Relaxed structures: Li2PdO2

A uniaxial stress strained Li2PdO2 along [010]. Positive strain is tensile. The atoms and the rest of the lattice relaxed, so that the only stress is the imposed one.

Li2PdO2 (Immm), relaxed in PBE (GPAW):
{"group": "Immm", "cell": {"a": 3.038, "b": 3.843, "c": 9.301}, "sites": [["Li", "4i", 0, 0, 0.3026], ["O", "4j", 0, 0.5, 0.3499], ["Pd", "2a", 0, 0, 0]]}

Li2PdO2 (Immm), relaxed in LAK (VASP):
{"group": "Immm", "cell": {"a": 3.028, "b": 3.763, "c": 9.409}, "sites": [["Li", "4i", 0, 0, 0.296], ["O", "4j", 0, 0.5, 0.3487], ["Pd", "2a", 0, 0, 0]]}

Li2PdO2 (Immm), -0.75% uniaxial strain along [010], relaxed in PBEsol (Quantum ESPRESSO):
{"group": "Immm", "cell": {"a": 2.999, "b": 3.737, "c": 9.124}, "sites": [["Li", "4i", 0, 0, 0.3027], ["O", "4j", 0, 0.5, 0.3492], ["Pd", "2a", 0, 0, 0]]}

Li2PdO2 (Immm), -0.75% uniaxial strain along [010], relaxed in LAK (VASP):
{"group": "Immm", "cell": {"a": 3.031, "b": 3.735, "c": 9.411}, "sites": [["Li", "4i", 0, 0, 0.2964], ["O", "4j", 0, 0.5, 0.349], ["Pd", "2a", 0, 0, 0]]}

Li2PdO2 (Immm), -0.75% uniaxial strain along [010], relaxed in PBE (CP2K):
{"group": "Immm", "cell": {"a": 3.042, "b": 3.809, "c": 9.312}, "sites": [["Li", "4i", 0, 0, 0.305], ["O", "4j", 0, 0.5, 0.3492], ["Pd", "2a", 0, 0, 0]]}

Li2PdO2 (Immm), -1.5% uniaxial strain along [010], relaxed in PBEsol (Quantum ESPRESSO):
{"group": "Immm", "cell": {"a": 3.001, "b": 3.709, "c": 9.148}, "sites": [["Li", "4i", 0, 0, 0.3023], ["O", "4j", 0, 0.5, 0.3496], ["Pd", "2a", 0, 0, 0]]}

Li2PdO2 (Immm), -1.5% uniaxial strain along [010], relaxed in LAK (VASP):
{"group": "Immm", "cell": {"a": 3.031, "b": 3.707, "c": 9.452}, "sites": [["Li", "4i", 0, 0, 0.2945], ["O", "4j", 0, 0.5, 0.3495], ["Pd", "2a", 0, 0, 0]]}

Li2PdO2 (Immm), -1.5% uniaxial strain along [010], relaxed in PBE (CP2K):
{"group": "Immm", "cell": {"a": 3.043, "b": 3.78, "c": 9.335}, "sites": [["Li", "4i", 0, 0, 0.3047], ["O", "4j", 0, 0.5, 0.3496], ["Pd", "2a", 0, 0, 0]]}

Li2PdO2 (Immm), -2.25% uniaxial strain along [010], relaxed in PBEsol (Quantum ESPRESSO):
{"group": "Immm", "cell": {"a": 3.002, "b": 3.68, "c": 9.172}, "sites": [["Li", "4i", 0, 0, 0.3017], ["O", "4j", 0, 0.5, 0.3501], ["Pd", "2a", 0, 0, 0]]}

Li2PdO2 (Immm), -2.25% uniaxial strain along [010], relaxed in PBE (GPAW):
{"group": "Immm", "cell": {"a": 3.042, "b": 3.756, "c": 9.371}, "sites": [["Li", "4i", 0, 0, 0.3014], ["O", "4j", 0, 0.5, 0.3511], ["Pd", "2a", 0, 0, 0]]}

Li2PdO2 (Immm), -2.25% uniaxial strain along [010], relaxed in LAK (VASP):
{"group": "Immm", "cell": {"a": 3.039, "b": 3.679, "c": 9.434}, "sites": [["Li", "4i", 0, 0, 0.2928], ["O", "4j", 0, 0.5, 0.3497], ["Pd", "2a", 0, 0, 0]]}

Li2PdO2 (Immm), -2.25% uniaxial strain along [010], other dimensions held, relaxed in PBEsol (Quantum ESPRESSO):
{"group": "Immm", "cell": {"a": 2.998, "b": 3.68, "c": 9.104}, "sites": [["Li", "4i", 0, 0, 0.3021], ["O", "4j", 0, 0.5, 0.3493], ["Pd", "2a", 0, 0, 0]]}

Li2PdO2 (Immm), -2.25% uniaxial strain along [010], other dimensions held, relaxed in LAK (VASP):
{"group": "Immm", "cell": {"a": 3.029, "b": 3.679, "c": 9.392}, "sites": [["Li", "4i", 0, 0, 0.2943], ["O", "4j", 0, 0.5, 0.3492], ["Pd", "2a", 0, 0, 0]]}

Li2PdO2 (Immm), -2.25% uniaxial strain along [010], other dimensions held, relaxed in PBE (CP2K):
{"group": "Immm", "cell": {"a": 3.04, "b": 3.751, "c": 9.291}, "sites": [["Li", "4i", 0, 0, 0.3046], ["O", "4j", 0, 0.5, 0.3493], ["Pd", "2a", 0, 0, 0]]}
